Computed properties of BeTiN2 (P-6m2)

This crystal was modelled from BeGeN2 (P-6m2; itself made from BN by substitution) by replacing Ge by Ti.

We optimised the atoms and lattice with plane-wave PBE+D3(BJ) in VASP, keeping the symmetry.

Computing times, on virtual CPUs of a shared server
Method | k-points | One run
PBE+D3(BJ) (VASP) | 14×14×7 | 44 s on 1 CPU
One run is the wall time to compute the 4-atom cell from scratch, at fixed geometry with those k-points, plus any analysis of its bands, orbitals and charges, which differs between methods.

A machine-learned potential finds that this structure, once disturbed, distorts and gains at least 766 meV per atom.

The crystal is hexagonal, P-6m2 (No. 187), with a = 3.133 Å, c = 5.197 Å. Its sites are Be 1a (0, 0, 0); N 1e (2/3, 1/3, 0), 1d (1/3, 2/3, 1/2); Ti 1b (0, 0, 1/2). Ti has 3 N at 1.81 Å; Be has 3 N at 1.81 Å.

Property | PBE+D3(BJ)
Band gap (eV) | 0.07
Formation energy (eV/atom) | −0.404
Volume per atom (Å³) | 11.04

In GPAW, PBE+D3(BJ) gives a formation energy of −0.364 eV/atom. Local-orbital LDA in the program SIESTA disagrees on the formation energy, giving −0.832 eV/atom.